Computed properties of KSc2AgS4 (P2/m)

KSc2AgS4 was derived from KSc2AgSe4 (P2/m; itself made from ScAgSe2 by substitution) by replacing Se by S.

How was it computed?
Structure relaxed by PBEsol in the program GPAW. Also run on that structure: LAK (VASP). Relaxed separately: the machine-learned potential PET-MAD-S 1.6.

Computing times, on virtual CPUs of a shared server
Method | k-points | One run
PBEsol (GPAW) | 4×7×4 | 3.1 min on 4 CPUs
LAK (VASP) | 4×7×4 | not given
PET-MAD-S 1.6 | n/a | under 1 s on 1 CPU
One run is the wall time to compute the 8-atom cell from scratch, at fixed geometry with those k-points, plus any analysis of its bands, orbitals and charges, which differs between methods.

A machine-learned potential finds that this structure, once disturbed, distorts and gains at least 33 meV per atom. The formation energy's elemental references include the S8 molecule.

Where are the atoms?
The crystal is monoclinic (P2/m). Its primitive cell in POSCAR format:
KSc2AgS4
1.0
6.884 0 0.115
0 3.6916 0
0.1207 0 6.4439
K Sc S Ag
1 2 4 1
Direct
0.5 0.5 0.5
0 0 0
0 0.5 0.5
0.2205 0.5 0.1512
0.8028 0 0.3343
0.1972 0 0.6657
0.7795 0.5 0.8488
0.5 0 0

What does the calculation predict?
Property | Method and value
Band gap (eV) | PBEsol gives 1.24, LAK gives 1.94
Formation energy (eV/atom) | PBEsol gives −1.485, PET-MAD-S 1.6 gives −1.711
Volume per atom (Å³) | PBEsol gives 20.46, PET-MAD-S 1.6 gives 21.42
Bulk modulus (GPa) | PET-MAD-S 1.6 gives 57
Harmonic-mean electron mass (m_e) | PBEsol gives 0.678
Harmonic-mean hole mass (m_e) | PBEsol gives 0.44

In PBEsol the gap is direct; the valence edge is mainly S p and Ag d; the conduction edge is mainly Sc d.

What is known of its stability?
At 0 K, PET-MAD-S 1.6 finds it unstable, with imaginary vibration at the zone centre (down to 37i cm⁻¹).